Orthorhombic Hf8Co3Cu from first principles

Hf8Co3Cu was derived from Zr8Co3Cu (C222) by replacing Zr by Hf.

r2SCAN: meta-GGA DFT (VASP), gave the structure
PBEsol: plane-wave DFT (GPAW), relaxed for itself
PET-OMat-S: machine-learned potential, relaxed for itself
r2SCAN-L: meta-GGA DFT (VASP), at the r2SCAN geometry

Computing times, on virtual CPUs of a shared Intel Xeon server
Method | k-points | One run
r2SCAN (VASP) | 7×7×3 | not given
r2SCAN (GPAW) | 7×7×3 | 5.4 min on 8 CPUs
PBEsol (GPAW) | 7×7×3 | 2.2 min on 8 CPUs
r2SCAN-L (VASP) | 7×7×3 | not given
PET-OMat-S | n/a | under 1 s on 1 CPU
One run is the wall time to compute the 12-atom cell from scratch, at fixed geometry with those k-points, plus any analysis of its bands, orbitals and charges, which differs between methods.

The properties listed below are for a state with no moment on Co. r2SCAN-L is an orbital-free form of r2SCAN, which takes the density's Laplacian in place of the kinetic energy density. The density of states is a broadened average over interpolated bands, and can be 20% or more from the value at the Fermi level itself.

Property | Method and value
Formation energy (eV/atom) | r2SCAN gives −0.183, PBEsol gives −0.248, PET-OMat-S gives −0.236
Volume per atom (Å³) | r2SCAN gives 17.86, PBEsol gives 17.51, PET-OMat-S gives 18.07
Bulk modulus (GPa) | PET-OMat-S gives 121
Density of states within 0.4 eV of E_F (states/eV per atom) | r2SCAN gives 0.99, PBEsol gives 1.15, r2SCAN-L gives 1.08

It has no band gap in r2SCAN, and the states at the Fermi level are mainly Hf d and Co d.

At 0 K, PET-OMat-S finds no imaginary vibration in a supercell of 48 atoms.

The crystal is orthorhombic (C222). Its primitive cell in fractional coordinates:
a, b, c = 5.22, 5.22, 8.837 Å; α, β, γ = 90°, 90°, 117.14°
Co 0 0 0
Co 0.5 0.5 0
Co 0.5 0.5 0.5
Cu 0 0 0.5
Hf 0 0.5 0.5775
Hf 0.5 0 0.4225
Hf 0 0.5 0.9245
Hf 0.5 0 0.0755
Hf 0.8256 0.6693 0.2429
Hf 0.1744 0.3307 0.2429
Hf 0.6693 0.8256 0.7571
Hf 0.3307 0.1744 0.7571